Trigonal CoV3O7 from first principles

The starting structure is that of ZnMn3O7 (R-3), with Zn replaced by Co, and Mn replaced by V.

Method
VASP relaxed the atoms and the lattice in PBE+U, with PBE PAW potentials (O, V_pv, Co), a 520 eV cutoff, Gaussian smearing of 0.05 eV, U = 3.25 eV on V d, U = 3.32 eV on Co d and 4×4×4 k-points along the computed cell's own vectors. r2SCAN was run once at that geometry, with no U, from the same starting spins. The spins are collinear and spin–orbit coupling is left out, so no moment has an orbital part. An atom's moment is the part within a sphere round it, so the atoms' moments needn't add up to the cell's. In a test, such moments on V to Ni lay typically 0.2 to 0.4 μB from measured ordered moments. In a test, a search of spin orders like the one below ended with antiparallel spins for three in four known antiferromagnets, and with parallel ones for seven in eight ferromagnets.

Computing times, on virtual CPUs of a shared Intel Xeon server
Method | k-points | Work | Runs | Total CPU time
PBE+U (VASP) | 4×4×4 | 1 cell of 22 atoms, relaxed | 14 | 13 h
r2SCAN (VASP) | 4×4×4 | 1 cell of 22 atoms, fixed geometry | 1 | 46 min
A total includes any relaxation, mostly from another method's geometry, and further runs for band edges, spin states, other properties or references, whose cells and meshes can differ.

The PBE+U formation energy is against the pure elements, each relaxed by the same method but with no U on V or Co. It includes the fitted corrections of Wang et al. (2021) that the Materials Project uses: −0.687 eV for each O, −1.700 eV for each V and −1.638 eV for each Co. In a test on known compounds, such values lay typically 0.05 eV per atom from measured enthalpies, and over 0.18 in one case of ten. It doesn't show whether the crystal is stable against other compounds.

Structure
The crystal is trigonal (R-3). Its 22-atom cell in fractional coordinates:
a, b, c = 6.696, 6.696, 6.696 Å; α, β, γ = 71.51°, 71.51°, 71.51°
O 0.5538 0.8334 0.4211
O 0.4211 0.5538 0.8334
O 0.8334 0.4211 0.5538
O 0.4462 0.1666 0.5789
O 0.5789 0.4462 0.1666
O 0.1666 0.5789 0.4462
O 0.1221 0.9918 0.6739
O 0.6739 0.1221 0.9918
O 0.9918 0.6739 0.1221
O 0.8779 0.0082 0.3261
O 0.3261 0.8779 0.0082
O 0.0082 0.3261 0.8779
O 0.2596 0.2596 0.2596
O 0.7404 0.7404 0.7404
V 0.5778 0.1345 0.283
V 0.283 0.5778 0.1345
V 0.1345 0.283 0.5778
V 0.4222 0.8655 0.717
V 0.717 0.4222 0.8655
V 0.8655 0.717 0.4222
Co 0.8727 0.8727 0.8727
Co 0.1273 0.1273 0.1273

Spin moments in μB, in the same order of atoms:
PBE+U: 0.02 0.02 0.02 −0.02 −0.02 −0.02 −0.01 −0.01 −0.01 0.01 0.01 0.01 −0.02 0.02 1.00 1.00 1.00 −1.00 −1.00 −1.00 2.67 −2.67
r2SCAN: 0.02 0.02 0.02 −0.02 −0.02 −0.02 0.00 0.00 0.00 0.00 0.00 0.00 −0.03 0.03 0.94 0.94 0.94 −0.94 −0.94 −0.94 2.59 −2.59

Results
Net spin moment of the 22-atom cell: PBE+U gives 0.00 μB, r2SCAN gives 0.00 μB
Formation energy: PBE+U gives −2.215 eV/atom
Volume: PBE+U gives 11.91 Å³ per atom

In PBE+U the state given has antiparallel spins that cancel, and a gap at the computed k-points. Its spins started with sizes of 3 μB on V and 4 μB on Co. The crystal was first relaxed from a start with parallel spins, and two other patterns of signs were then tried at that geometry. The lower lay 12 meV per atom of Co or V below the first state, so it was relaxed in its turn and is the one given. The first had parallel spins, with a net moment of 12.00 μB for this cell. An order that wasn't tried may lie lower. The relaxation kept the symmetry of the atoms and their starting spins. Any distortions of under 0.02 Å were then averaged out.